Relaxed structures: Zr2PdSi2

One point defect at a time was put into Zr2PdSi2: Pd-on-Zr antisite; Si interstitial. The perfect cell has 40 atoms. Its lattice was held, and the atoms relaxed.

A neutral Pd-on-Zr antisite in Zr2PdSi2 (P4/mbm), 40-atom cell, relaxed in r2SCAN:
{"group": "Imm2", "cell": {"a": 9.136, "b": 16.234, "c": 9.136}, "sites": [["Pd", "2a", 0, 0, 0.6953], ["Pd", "8e", 0.248, 0.1254, 0.2466], ["Pd", "8e", 0.2485, 0.3718, 0.251], ["Si", "4d", 0, 0.1222, 0.8594], ["Si", "4d", 0, 0.1226, 0.1244], ["Si", "4d", 0, 0.374, 0.1311], ["Si", "4d", 0, 0.3768, 0.8718], ["Si", "8e", 0.1293, 0.3751, 0.4988], ["Si", "8e", 0.1302, 0.1223, 0.5033], ["Zr", "2a", 0, 0, 0.336], ["Zr", "2b", 0, 0.5, 0.3273], ["Zr", "2b", 0, 0.5, 0.6718], ["Zr", "4c", 0.1738, 0.5, 0.0028], ["Zr", "4c", 0.1744, 0, 0.9977], ["Zr", "4d", 0, 0.2465, 0.3299], ["Zr", "4d", 0, 0.2541, 0.6719], ["Zr", "8e", 0.1721, 0.2503, 0.9981]]}

A neutral Pd-on-Zr antisite in Zr2PdSi2 (P4/mbm), 40-atom cell, relaxed in PBEsol:
{"group": "Imm2", "cell": {"a": 9.07, "b": 16.132, "c": 9.07}, "sites": [["Pd", "2a", 0, 0, 0.6888], ["Pd", "8e", 0.2481, 0.125, 0.2472], ["Pd", "8e", 0.2484, 0.3722, 0.2513], ["Si", "4d", 0, 0.122, 0.8578], ["Si", "4d", 0, 0.1226, 0.1252], ["Si", "4d", 0, 0.3739, 0.1324], ["Si", "4d", 0, 0.3768, 0.8711], ["Si", "8e", 0.1303, 0.375, 0.4992], ["Si", "8e", 0.1311, 0.1223, 0.5035], ["Zr", "2a", 0, 0, 0.3356], ["Zr", "2b", 0, 0.5, 0.328], ["Zr", "2b", 0, 0.5, 0.6711], ["Zr", "4c", 0.173, 0.5, 0.0033], ["Zr", "4c", 0.1738, 0, 0.9971], ["Zr", "4d", 0, 0.2462, 0.3307], ["Zr", "4d", 0, 0.2541, 0.6716], ["Zr", "8e", 0.1716, 0.2504, 0.9983]]}

A neutral Si interstitial in Zr2PdSi2 (P4/mbm), 40-atom cell, relaxed in r2SCAN:
{"group": "I4/m", "cell": {"a": 9.136, "c": 16.234}, "sites": [["Pd", "4e", 0, 0, 0.1262], ["Pd", "4e", 0, 0, 0.3567], ["Pd", "8g", 0, 0.5, 0.1273], ["Si", "2b", 0, 0, 0.5], ["Si", "16i", 0.119, 0.2474, 0.1259], ["Si", "16i", 0.1236, 0.2553, 0.3743], ["Zr", "8h", 0.077, 0.7521, 0], ["Zr", "8h", 0.077, 0.7338, 0.5], ["Zr", "16i", 0.0777, 0.7487, 0.2504]]}

A neutral Si interstitial in Zr2PdSi2 (P4/mbm), 40-atom cell, relaxed in PBEsol:
{"group": "I4/m", "cell": {"a": 9.07, "c": 16.132}, "sites": [["Pd", "4e", 0, 0, 0.1262], ["Pd", "4e", 0, 0, 0.3564], ["Pd", "8g", 0, 0.5, 0.1274], ["Si", "2b", 0, 0, 0.5], ["Si", "16i", 0.1179, 0.2475, 0.1259], ["Si", "16i", 0.1224, 0.2545, 0.3745], ["Zr", "8h", 0.0775, 0.7518, 0], ["Zr", "8h", 0.0776, 0.7329, 0.5], ["Zr", "16i", 0.0783, 0.7485, 0.2502]]}
